Relaxed structures: SnGe3C6

In SnGe3C6, a fraction x of the C atoms was replaced by Pb. Every composition used one cell of 10 atoms with 6 of these sites, and the atoms and the lattice relaxed.

SnGe3C6 (R3m), unstable to distortion according to a learned potential, relaxed in r2SCAN+rVV10:
{"group": "R3m", "cell": {"a": 2.932, "c": 46.987}, "sites": [["C", "3a", 0, 0, 0.1192], ["C", "3a", 0, 0, 0.1514], ["C", "3a", 0, 0, 0.5435], ["C", "3a", 0, 0, 0.7748], ["C", "3a", 0, 0, 0.8886], ["C", "3a", 0, 0, 0.9194], ["Ge", "3a", 0, 0, 0.3398], ["Ge", "3a", 0, 0, 0.5017], ["Ge", "3a", 0, 0, 0.7314], ["Sn", "3a", 0, 0, 0.2802]]}

SnGe3C6 (R3m), unstable to distortion according to a learned potential, relaxed in rVV10:
{"group": "R3m", "cell": {"a": 2.984, "c": 47.76}, "sites": [["C", "3a", 0, 0, 0.0812], ["C", "3a", 0, 0, 0.1115], ["C", "3a", 0, 0, 0.2246], ["C", "3a", 0, 0, 0.4566], ["C", "3a", 0, 0, 0.8484], ["C", "3a", 0, 0, 0.8803], ["Ge", "3a", 0, 0, 0.2681], ["Ge", "3a", 0, 0, 0.4983], ["Ge", "3a", 0, 0, 0.6605], ["Sn", "3a", 0, 0, 0.7205]]}

SnGe3PbC5 (R3m), unstable to distortion according to a learned potential, relaxed in rVV10:
{"group": "R3m", "cell": {"a": 2.957, "c": 58.358}, "sites": [["C", "3a", 0, 0, 0.1315], ["C", "3a", 0, 0, 0.2226], ["C", "3a", 0, 0, 0.4725], ["C", "3a", 0, 0, 0.8542], ["C", "3a", 0, 0, 0.8802], ["Ge", "3a", 0, 0, 0.2582], ["Ge", "3a", 0, 0, 0.5069], ["Ge", "3a", 0, 0, 0.6426], ["Pb", "3a", 0, 0, 0.0889], ["Sn", "3a", 0, 0, 0.6923]]}

SnGe3Pb3C3 (R3m), unstable to distortion according to a learned potential, relaxed in rVV10:
{"group": "R3m", "cell": {"a": 3.191, "c": 71.773}, "sites": [["C", "3a", 0, 0, 0.1093], ["C", "3a", 0, 0, 0.4491], ["C", "3a", 0, 0, 0.8913], ["Ge", "3a", 0, 0, 0.2931], ["Ge", "3a", 0, 0, 0.4777], ["Ge", "3a", 0, 0, 0.6551], ["Pb", "3a", 0, 0, 0.075], ["Pb", "3a", 0, 0, 0.2451], ["Pb", "3a", 0, 0, 0.859], ["Sn", "3a", 0, 0, 0.6954]]}

SnGe3Pb5C (R3m), unstable to distortion according to a learned potential, relaxed in rVV10:
{"group": "R3m", "cell": {"a": 3.634, "c": 75.346}, "sites": [["C", "3a", 0, 0, 0.0994], ["Ge", "3a", 0, 0, 0.3031], ["Ge", "3a", 0, 0, 0.4843], ["Ge", "3a", 0, 0, 0.655], ["Pb", "3a", 0, 0, 0.0683], ["Pb", "3a", 0, 0, 0.2641], ["Pb", "3a", 0, 0, 0.4444], ["Pb", "3a", 0, 0, 0.8471], ["Pb", "3a", 0, 0, 0.8922], ["Sn", "3a", 0, 0, 0.6921]]}
